Relaxed structures: GaAl2P3

The outermost plane of P on both faces of a (010) film of GaAl2P3 was replaced by N, As or Sb. The film has 12 atoms in its cell. They relaxed, at the in-plane lattice that an earlier step gave it.

A (010) film of GaAl2P3, about 12 Å thick ({110} on the underlying cubic axes), relaxed in PBEsol (Quantum ESPRESSO):
12
Lattice="3.8608 0 0 0 5.4551 0 0 0 22.6521" pbc="T T F"
P 1.93 4.027 6.292
Al 0 5.142 6.939
Ga 1.93 2.832 8.336
P 0 1.466 8.447
P 1.93 4.169 10.32
Al 0 0.092 10.395
P 0 1.442 12.332
Al 1.93 2.82 12.257
P 1.93 4.194 14.205
Ga 0 0.104 14.316
Al 1.93 2.414 15.713
P 0 1.3 16.36

A (010) film of GaAl2P3, about 12 Å thick ({110} on the underlying cubic axes), with N for the outermost P, relaxed in PBEsol (Quantum ESPRESSO):
12
Lattice="3.8608 0 0 0 5.4551 0 0 0 23.0691" pbc="T T F"
N 1.93 4.341 7.303
Al 0 4.845 7.339
P 0 1.441 8.52
Ga 1.93 2.832 8.544
Al 0 0.112 10.548
P 1.93 4.159 10.567
P 0 1.431 12.502
Al 1.93 2.84 12.521
Ga 0 0.104 14.525
P 1.93 4.169 14.549
Al 1.93 2.117 15.731
N 0 1.613 15.767

A (010) film of GaAl2P3, about 12 Å thick ({110} on the underlying cubic axes), with As for the outermost P, relaxed in PBEsol (Quantum ESPRESSO):
12
Lattice="3.8608 0 0 0 5.4551 0 0 0 23.0691" pbc="T T F"
As 1.93 3.984 6.353
Al 0 5.188 7.115
Ga 1.93 2.834 8.544
P 0 1.467 8.673
P 1.93 4.169 10.525
Al 0 0.087 10.61
P 0 1.441 12.544
Al 1.93 2.815 12.459
P 1.93 4.195 14.396
Ga 0 0.106 14.525
Al 1.93 2.46 15.954
As 0 1.257 16.716

A (010) film of GaAl2P3, about 12 Å thick ({110} on the underlying cubic axes), with Sb for the outermost P, relaxed in PBEsol (Quantum ESPRESSO):
12
Lattice="3.8608 0 0 0 5.4551 0 0 0 23.0691" pbc="T T F"
Sb 1.93 3.912 6.089
Al 0 5.284 7.065
Ga 1.93 2.836 8.53
P 0 1.468 8.711
P 1.93 4.16 10.514
Al 0 0.069 10.626
Al 1.93 2.797 12.443
P 0 1.433 12.556
P 1.93 4.195 14.358
Ga 0 0.108 14.539
Al 1.93 2.557 16.004
Sb 0 1.184 16.98
